GaBP2 (R3m)

The starting structure is that of GaP (F-43m), with half of the Ga replaced by B in one ordered arrangement.

How was it computed?
PBE: plane-wave DFT (VASP), gave the structure
PBE0@PBE: hybrid DFT (GPAW), at the PBE geometry
MACE-MPA-0: machine-learned potential, relaxed for itself
r2SCAN: meta-GGA DFT (GPAW), at the PBE geometry

Computing times, on virtual CPUs of a shared server
Method | k-points | One run
PBE (VASP) | 12×12×12 | not given
r2SCAN (GPAW) | 12×12×12 | 7 min on 4 CPUs
PBE0@PBE (GPAW) | 7×7×7 | 8.2 min on 2 CPUs
MACE-MPA-0 | n/a | under 1 s on 1 CPU
One run is the wall time to compute the 4-atom cell from scratch, at fixed geometry with those k-points, plus any analysis of its bands, orbitals and charges, which differs between methods.

The formation energy's elemental references include orthorhombic P.

Where are the atoms?
The crystal is trigonal (R3m). Its primitive cell in extended XYZ format, in Å:
4
Lattice="-1.7726 3.0702 0 1.7726 3.0702 0 -1.7726 -1.0234 -5.9117" pbc="T T T"
B -1.773 1.023 -2.99
P -1.773 3.07 -2.38
P -1.773 1.023 -4.955
Ga -1.773 3.07 -0.02

Ga has 4 P at 2.27 to 2.36 Å; B has 4 P at 1.97 to 2.14 Å.

What is known of its stability?
At 0 K, PBE finds no imaginary vibration at the zone centre.

What does the calculation predict?
Property | Method and value
Band gap (eV) | PBE gives 0.49, PBE0@PBE gives 1.79, r2SCAN gives 0.72
Formation energy (eV/atom) | PBE gives −0.149, MACE-MPA-0 gives −0.116
Volume per atom (Å³) | PBE gives 16.09, MACE-MPA-0 gives 15.84
Bulk modulus (GPa) | MACE-MPA-0 gives 95
Highest TO phonon at Γ (cm⁻¹) | PBE gives 711, MACE-MPA-0 gives 550

In PBE the gap is indirect; the valence edge is mainly P p.